Relaxed structures: YTiGe

One point defect at a time was put into YTiGe: Ge-on-Ti antisite; Ge vacancy; Ti-on-Y antisite. The perfect cell has 30 atoms. Its lattice was held, and the atoms relaxed.

A neutral Ge-on-Ti antisite in YTiGe (I4/mmm), 30-atom cell, spin-polarized, relaxed in r2SCAN:
{"group": "C2/m", "cell": {"a": 12.829, "b": 15.437, "c": 9.072, "beta": 135.0}, "sites": [["Ge", "2a", 0, 0, 0], ["Ge", "4h", 0, 0.1212, 0.5], ["Ge", "8j", 0.1017, 0.378, 0.3014], ["Ge", "8j", 0.2073, 0.1249, 0.1037], ["Ti", "2b", 0, 0.5, 0], ["Ti", "4i", 0.0951, 0.5, 0.7989], ["Ti", "4i", 0.1014, 0, 0.8082], ["Ti", "4i", 0.2045, 0, 0.6183], ["Ti", "4i", 0.2066, 0.5, 0.6084], ["Y", "4h", 0, 0.3259, 0.5], ["Y", "8j", 0.0995, 0.1726, 0.2982], ["Y", "8j", 0.1993, 0.3246, 0.1006]]}

A neutral Ge-on-Ti antisite in YTiGe (I4/mmm), 30-atom cell, spin-polarized, relaxed in PBEsol:
{"group": "C2/m", "cell": {"a": 12.647, "b": 15.273, "c": 8.943, "beta": 135.0}, "sites": [["Ge", "2a", 0, 0, 0], ["Ge", "4h", 0, 0.1199, 0.5], ["Ge", "8j", 0.1029, 0.3788, 0.3052], ["Ge", "8j", 0.2088, 0.1267, 0.1043], ["Ti", "2b", 0, 0.5, 0], ["Ti", "4i", 0.0951, 0.5, 0.7952], ["Ti", "4i", 0.0981, 0, 0.8106], ["Ti", "4i", 0.2025, 0, 0.6121], ["Ti", "4i", 0.2111, 0.5, 0.6141], ["Y", "4h", 0, 0.3257, 0.5], ["Y", "8j", 0.0981, 0.1722, 0.2962], ["Y", "8j", 0.1983, 0.3254, 0.1006]]}

A neutral Ge vacancy in YTiGe (I4/mmm), 30-atom cell, spin-polarized, relaxed in r2SCAN:
{"group": "I4", "cell": {"a": 9.072, "c": 15.437}, "sites": [["Ge", "2a", 0, 0, 0.7807], ["Ge", "8c", 0.0999, 0.6999, 0.2773], ["Ge", "8c", 0.1016, 0.6995, 0.5228], ["Ti", "4b", 0, 0.5, 0.4001], ["Ti", "8c", 0.0981, 0.1988, 0.3998], ["Ti", "8c", 0.1013, 0.202, 0.8993], ["Y", "2a", 0, 0, 0.2282], ["Y", "2a", 0, 0, 0.5756], ["Y", "8c", 0.1, 0.6999, 0.7253], ["Y", "8c", 0.1003, 0.6991, 0.0736]]}

A neutral Ge vacancy in YTiGe (I4/mmm), 30-atom cell, spin-polarized, relaxed in PBEsol:
{"group": "I4", "cell": {"a": 8.943, "c": 15.273}, "sites": [["Ge", "2a", 0, 0, 0.7802], ["Ge", "8c", 0.0997, 0.6991, 0.2778], ["Ge", "8c", 0.1015, 0.6993, 0.523], ["Ti", "4b", 0, 0.5, 0.4], ["Ti", "8c", 0.1001, 0.2009, 0.4], ["Ti", "8c", 0.1008, 0.2035, 0.8989], ["Y", "2a", 0, 0, 0.2286], ["Y", "2a", 0, 0, 0.5749], ["Y", "8c", 0.0998, 0.6997, 0.0736], ["Y", "8c", 0.1007, 0.7007, 0.7251]]}

A neutral Ti-on-Y antisite in YTiGe (I4/mmm), 30-atom cell, spin-polarized, relaxed in r2SCAN:
{"group": "I4", "cell": {"a": 9.072, "c": 15.437}, "sites": [["Ge", "2a", 0, 0, 0.0224], ["Ge", "2a", 0, 0, 0.7791], ["Ge", "8c", 0.0986, 0.7085, 0.2752], ["Ge", "8c", 0.0994, 0.7002, 0.5222], ["Ti", "2a", 0, 0, 0.2358], ["Ti", "4b", 0, 0.5, 0.399], ["Ti", "8c", 0.0957, 0.1959, 0.3987], ["Ti", "8c", 0.1055, 0.2004, 0.9], ["Y", "2a", 0, 0, 0.5756], ["Y", "8c", 0.0966, 0.6991, 0.7261], ["Y", "8c", 0.0988, 0.7033, 0.0751]]}

A neutral Ti-on-Y antisite in YTiGe (I4/mmm), 30-atom cell, spin-polarized, relaxed in PBEsol:
{"group": "I4", "cell": {"a": 8.943, "c": 15.273}, "sites": [["Ge", "2a", 0, 0, 0.0219], ["Ge", "2a", 0, 0, 0.7789], ["Ge", "8c", 0.0984, 0.7099, 0.2748], ["Ge", "8c", 0.0992, 0.6995, 0.5225], ["Ti", "2a", 0, 0, 0.2401], ["Ti", "4b", 0, 0.5, 0.3981], ["Ti", "8c", 0.0962, 0.1968, 0.3987], ["Ti", "8c", 0.1047, 0.2007, 0.8999], ["Y", "2a", 0, 0, 0.5755], ["Y", "8c", 0.0965, 0.6985, 0.7255], ["Y", "8c", 0.099, 0.7039, 0.0754]]}
